Computed properties of La2Zn (I4/mcm)

La2Zn was modelled from Th2Zn (I4/mcm) by replacing Th by La.

Method
Structure relaxed by r2SCAN in our DFT code. Also run on that structure: all-electron WC (FLEUR). Relaxed separately: PBEsol (our DFT code).

Computing times, on virtual CPUs of a shared Intel Xeon (Granite Rapids) server
Method | k-points | One run
r2SCAN (our DFT code) | 7×7×7 | 2.2 min on 1 CPU
PBEsol (our DFT code) | 7×7×7 | 56 s on 1 CPU
WC (FLEUR) | 7×7×7 | not given
TPSS (VASP) | 7×7×7 | not given
One run is the wall time to compute the 6-atom cell from scratch, at fixed geometry with those k-points, plus any analysis of its bands, orbitals and charges, which differs between methods.

The density of states is a broadened average over interpolated bands, and can be 20% or more from the value at the Fermi level itself.

Structure
{"space_group": "I4/mcm (No. 140)", "abc_angstrom": [8.227, 8.227, 5.049], "angles": [90, 90, 90], "sites": [["Zn", "4a", 0, 0, 0.25], ["La", "8h", 0.1542, 0.3458, 0]]}

Stability
At 0 K, r2SCAN finds no imaginary vibration at the zone centre.

Properties
Property | Method and value
Formation energy (eV/atom) | r2SCAN gives −0.186, PBEsol gives −0.158
Volume per atom (Å³) | r2SCAN gives 28.48, PBEsol gives 26.95
Bulk modulus (GPa) | PBEsol gives 43
Density of states within 0.4 eV of E_F (states/eV per atom) | r2SCAN gives 1.11, PBEsol gives 1.16, WC gives 1.22
Shear modulus (GPa) | PBEsol gives 21
Debye temperature from elasticity (K) | PBEsol gives 191

It has no band gap in r2SCAN, and the states at the Fermi level are mainly La d. The machine-learned potential PET-MAD-S 1.6 has no result, as it relaxes the crystal to another structure.